Relaxed structures: RbF

In RbF, every F atom was replaced by H or Cl. Each began in the structure of RbF, and the atoms and the lattice relaxed within its symmetry.

RbF (P63/mmc), relaxed in WC (GPAW):
{"group": "P6_3/mmc", "cell": {"a": 4.719, "c": 5.576}, "sites": [["F", "2c", "1/3", "2/3", 0.25], ["Rb", "2d", "1/3", "2/3", 0.75]]}

RbF (P63/mmc), relaxed in MS2 (GPAW):
{"group": "P6_3/mmc", "cell": {"a": 4.782, "c": 5.62}, "sites": [["F", "2c", "1/3", "2/3", 0.25], ["Rb", "2d", "1/3", "2/3", 0.75]]}

RbF (P63/mmc), relaxed in LDA (SIESTA):
{"group": "P6_3/mmc", "cell": {"a": 4.541, "c": 5.394}, "sites": [["F", "2c", "1/3", "2/3", 0.25], ["Rb", "2d", "1/3", "2/3", 0.75]]}

RbH (P63/mmc), relaxed in PBE (VASP):
{"group": "P6_3/mmc", "cell": {"a": 5.039, "c": 6.011}, "sites": [["H", "2c", "1/3", "2/3", 0.25], ["Rb", "2d", "1/3", "2/3", 0.75]]}

RbH (P63/mmc), relaxed in MS2 (GPAW):
{"group": "P6_3/mmc", "cell": {"a": 5.027, "c": 5.972}, "sites": [["H", "2c", "1/3", "2/3", 0.25], ["Rb", "2d", "1/3", "2/3", 0.75]]}

RbH (P63/mmc), relaxed in LDA (SIESTA):
{"group": "P6_3/mmc", "cell": {"a": 4.853, "c": 5.783}, "sites": [["H", "2c", "1/3", "2/3", 0.25], ["Rb", "2d", "1/3", "2/3", 0.75]]}

RbCl (P63/mmc), relaxed in PBE (VASP):
{"group": "P6_3/mmc", "cell": {"a": 5.662, "c": 6.638}, "sites": [["Cl", "2c", "1/3", "2/3", 0.25], ["Rb", "2d", "1/3", "2/3", 0.75]]}

RbCl (P63/mmc), relaxed in WC (GPAW):
{"group": "P6_3/mmc", "cell": {"a": 5.564, "c": 6.504}, "sites": [["Cl", "2c", "1/3", "2/3", 0.25], ["Rb", "2d", "1/3", "2/3", 0.75]]}

RbCl (P63/mmc), relaxed in MS2 (GPAW):
{"group": "P6_3/mmc", "cell": {"a": 5.612, "c": 6.567}, "sites": [["Cl", "2c", "1/3", "2/3", 0.25], ["Rb", "2d", "1/3", "2/3", 0.75]]}

RbCl (P63/mmc), relaxed in LDA (SIESTA):
{"group": "P6_3/mmc", "cell": {"a": 5.341, "c": 6.295}, "sites": [["Cl", "2c", "1/3", "2/3", 0.25], ["Rb", "2d", "1/3", "2/3", 0.75]]}
